Relaxed structures: Ga3AlAs2P2

In Ga3AlAs2P2, one Ga atom in 12 (site 3 of 3) was replaced by Ge, Cd or Pb. All runs used one cell of 32 atoms, in which the atoms and the lattice relaxed.

Ga3AlAs2P2 (P1), relaxed in r2SCAN:
32
Lattice="5.3339 -1.9681 6.7068 6.5218 5.9014 -0.0029 -7.7106 1.9672 6.7113" pbc="T T T"
Ga 0.04 0 0.051
Al 3.003 1.967 1.63
P 5.333 5.901 2.076
Ga -0.632 1.967 3.303
Ga 5.89 3.934 3.3
As 8.292 3.934 3.75
As 1.77 1.967 3.752
As 1.77 5.902 3.752
Ga 2.325 0 5.078
Ga -4.197 1.968 5.08
Ga 2.325 3.935 5.077
As 4.743 -0.001 5.463
As -1.78 1.966 5.465
As 4.742 3.933 5.463
Ga -1.148 -0.001 6.76
Ga 5.374 1.966 6.758
Ga -1.149 3.934 6.76
P 7.716 1.966 7.149
P 1.194 -0.001 7.151
P -5.328 1.967 7.154
P 1.194 3.934 7.151
Al 1.814 1.967 8.339
Al 8.336 3.934 8.336
Al 1.814 5.901 8.339
P 4.145 1.966 8.785
P -2.377 3.934 8.787
P 4.145 5.901 8.785
Ga -1.82 1.967 10.012
Ga 4.702 3.934 10.009
As 0.582 1.967 10.461
Ga 1.137 3.934 11.786
As 3.554 3.933 12.172

Ga3AlAs2P2 (P1), relaxed in PBEsol:
32
Lattice="5.3247 -1.9653 6.6946 6.5106 5.8912 -0.0035 -7.6982 1.964 6.6998" pbc="T T T"
Ga 0.041 0 0.052
Al 3 1.964 1.625
P 5.327 5.891 2.071
Ga -0.633 1.964 3.295
Ga 5.878 3.927 3.292
As 1.766 1.964 3.746
As 8.277 3.927 3.743
As 1.766 5.891 3.745
Ga 2.319 0 5.071
Ga -4.193 1.965 5.073
Ga 2.319 3.928 5.07
As 4.733 -0.002 5.453
As -1.778 1.963 5.456
As 4.733 3.926 5.453
Ga -1.146 -0.001 6.749
Ga 5.365 1.962 6.746
Ga -1.146 3.927 6.749
P 1.19 -0.001 7.139
P -5.321 1.964 7.141
P 7.701 1.962 7.136
P 1.19 3.927 7.138
Al 1.814 1.963 8.323
Al 8.325 3.926 8.32
Al 1.813 5.891 8.322
P 4.141 1.962 8.769
P -2.37 3.927 8.771
P 4.141 5.89 8.768
Ga -1.819 1.963 9.992
Ga 4.692 3.927 9.989
As 0.579 1.963 10.443
Ga 1.132 3.927 11.767
As 3.546 3.925 12.15

Ge substituting for Ga (site 3 of 3) in Ga3AlAs2P2 (P1), 1 in 12, relaxed in r2SCAN:
32
Lattice="5.3405 -1.9747 6.7316 6.5159 5.9212 0.0082 -7.7099 1.9932 6.7336" pbc="T T T"
Ga 6.554 5.904 0.067
Al 3.005 1.968 1.623
P 5.332 5.926 2.099
Ga -0.649 1.983 3.316
Ga 5.873 3.946 3.313
As 8.286 3.903 3.745
As 1.766 2.023 3.75
As 1.766 5.932 3.774
Ge 2.32 0 5.087
Ga -4.202 1.986 5.092
Ga 2.33 3.97 5.111
As 4.778 0.003 5.496
As -1.779 1.989 5.49
As 4.75 3.956 5.491
Ga -1.151 0.015 6.78
Ga 5.374 1.994 6.801
Ga -1.149 3.964 6.787
P 1.193 0.011 7.222
P -5.326 1.988 7.178
P 7.721 1.974 7.188
P 1.195 3.959 7.185
Al 1.818 1.997 8.382
Al 8.342 3.941 8.387
Al 1.82 5.934 8.357
P 4.148 1.986 8.828
P -2.378 3.965 8.82
P 4.147 5.931 8.826
Ga -1.819 1.99 10.03
Ga 4.705 3.96 10.052
As 0.582 1.989 10.504
Ga 1.139 3.947 11.843
As 3.559 3.962 12.222

Ge substituting for Ga (site 3 of 3) in Ga3AlAs2P2 (P1), 1 in 12, relaxed in PBEsol:
32
Lattice="5.3355 -1.9644 6.7094 6.5074 5.9073 0.0151 -7.6992 1.9959 6.7125" pbc="T T T"
Ga 6.541 5.891 0.075
Al 3.008 1.956 1.622
P 5.326 5.916 2.099
Ga -0.651 1.977 3.311
Ga 5.862 3.943 3.306
As 8.276 3.903 3.747
As 1.766 2.012 3.753
As 1.763 5.922 3.763
Ge 2.327 -0.001 5.072
Ga -4.198 1.983 5.078
Ga 2.328 3.966 5.106
As 4.769 0.015 5.478
As -1.782 1.997 5.477
As 4.742 3.956 5.48
Ga -1.148 0.025 6.756
Ga 5.367 2 6.787
Ga -1.146 3.966 6.772
P 1.198 0.019 7.178
P -5.325 1.992 7.152
P 7.708 1.969 7.171
P 1.191 3.958 7.168
Al 1.825 5.93 8.333
Al 1.826 1.998 8.351
Al 8.339 3.935 8.357
P 4.149 1.988 8.808
P -2.37 3.968 8.797
P 4.146 5.926 8.803
Ga -1.818 1.996 9.993
Ga 4.699 3.961 10.023
As 0.579 1.991 10.469
Ga 1.139 3.942 11.816
As 3.553 3.967 12.186

Cd substituting for Ga (site 3 of 3) in Ga3AlAs2P2 (P1), 1 in 12, relaxed in r2SCAN:
32
Lattice="5.3764 -1.9676 6.7546 6.5711 5.9047 0.0007 -7.7538 1.9557 6.7415" pbc="T T T"
Al 3.02 1.983 1.611
P 5.385 5.908 2.082
Ga -0.634 1.988 3.297
Ga 5.918 3.917 3.302
As 1.752 2.043 3.683
As 8.302 3.853 3.697
As 1.788 5.89 3.794
Ga -4.206 1.959 5.114
Ga 2.353 3.914 5.106
Cd 2.339 -0.001 5.156
As 4.889 0.006 5.518
As -1.781 1.949 5.485
As 4.779 3.928 5.493
Ga -1.172 -0.011 6.839
Ga -7.672 1.966 6.799
Ga 5.47 1.972 6.806
Ga -1.155 3.926 6.793
P -5.333 1.939 7.193
P 7.812 2.006 7.191
P 1.199 3.908 7.166
P 1.118 -0.006 7.337
Al 1.831 1.967 8.398
Al 8.413 3.949 8.43
Al 1.831 5.865 8.377
P 4.174 1.979 8.812
P -2.402 3.901 8.82
P 4.157 5.892 8.865
Ga -1.785 1.958 10.081
Ga 4.754 3.924 10.075
As 0.624 1.961 10.531
Ga 1.168 3.945 11.852
As 3.594 3.937 12.244

Cd substituting for Ga (site 3 of 3) in Ga3AlAs2P2 (P1), 1 in 12, relaxed in PBEsol:
32
Lattice="5.3664 -1.9647 6.736 6.5559 5.8962 0.0031 -7.7346 1.9542 6.7194" pbc="T T T"
Al 3.014 1.979 1.606
P 5.378 5.9 2.079
Ga -0.631 1.987 3.285
Ga 5.905 3.911 3.293
As 1.751 2.029 3.683
As 8.286 3.86 3.699
As 1.785 5.883 3.784
Cd 2.332 -0.001 5.145
Ga -4.198 1.957 5.096
Ga 2.347 3.908 5.089
As 4.868 0.005 5.504
As -1.777 1.948 5.468
As 4.768 3.922 5.479
Ga -1.168 -0.011 6.817
Ga -7.651 1.963 6.777
Ga 5.462 1.969 6.788
Ga -1.151 3.921 6.774
P 1.195 3.905 7.145
P -5.32 1.936 7.17
P 7.796 2.003 7.173
P 1.119 -0.005 7.31
Al 1.832 1.968 8.369
Al 8.403 3.943 8.404
Al 1.831 5.856 8.354
P 4.171 1.977 8.787
P -2.393 3.896 8.795
P 4.153 5.884 8.842
Ga -1.781 1.956 10.048
Ga 4.747 3.918 10.044
As 0.623 1.96 10.501
Ga 1.166 3.941 11.815
As 3.587 3.933 12.209

Pb substituting for Ga (site 3 of 3) in Ga3AlAs2P2 (P1), 1 in 12, spin-polarized, relaxed in r2SCAN:
32
Lattice="5.373 -1.9807 6.7741 6.581 5.9473 -0.0096 -7.7857 1.9806 6.7938" pbc="T T T"
Al 3.03 1.995 1.57
P 5.39 5.956 2.088
Ga -0.678 2.013 3.313
Ga 5.884 3.94 3.3
As 1.729 2.182 3.62
As 1.78 5.946 3.834
Pb 2.317 -0.002 5.149
Ga -4.232 1.976 5.142
Ga 2.343 3.979 5.135
As -1.795 1.975 5.523
As 4.781 3.964 5.514
As 5.03 0.008 5.551
Ga 5.471 2.02 6.847
Ga -1.174 3.964 6.823
Ga -7.698 1.952 6.862
Ga 5.353 5.945 6.866
P -5.353 1.955 7.24
P 7.821 2.037 7.213
P 1.189 3.935 7.194
P 1.04 0.005 7.522
Al 1.823 5.903 8.383
Al 1.811 2.022 8.475
Al 8.406 3.958 8.497
P 4.16 2.007 8.849
P -2.431 3.94 8.86
P 4.138 5.939 8.908
Ga -1.791 1.981 10.097
Ga 4.74 3.961 10.121
As 0.501 5.741 10.412
As 0.612 1.981 10.604
Ga 1.139 3.951 11.92
As 3.574 3.971 12.297

Pb substituting for Ga (site 3 of 3) in Ga3AlAs2P2 (P1), 1 in 12, spin-polarized, relaxed in PBEsol:
32
Lattice="5.3618 -1.9776 6.7597 6.5668 5.9443 -0.0074 -7.769 1.9822 6.7803" pbc="T T T"
Al 3.025 1.988 1.57
P 5.385 5.953 2.089
Ga -0.688 2.009 3.313
Ga 5.862 3.94 3.296
As 1.722 2.187 3.626
As 1.775 5.948 3.819
Pb 2.323 0.002 5.119
Ga -4.23 1.977 5.134
Ga 2.339 3.989 5.134
As 5.014 0.007 5.541
As -1.796 1.979 5.518
As 4.772 3.963 5.509
Ga 5.455 2.021 6.841
Ga -1.174 3.966 6.815
Ga 5.345 5.945 6.848
Ga -1.121 7.89 6.845
P -5.349 1.957 7.227
P 7.799 2.03 7.206
P 1.182 3.944 7.188
P 1.061 0.01 7.468
Al 1.827 5.908 8.368
Al 1.814 2.026 8.452
Al 8.396 3.957 8.473
P 4.157 2.006 8.838
P -2.422 3.943 8.847
P 4.141 5.938 8.889
Ga -1.793 1.983 10.069
Ga 4.727 3.961 10.098
As 0.499 5.745 10.403
As 0.604 1.982 10.578
Ga 1.134 3.944 11.904
As 3.566 3.971 12.272
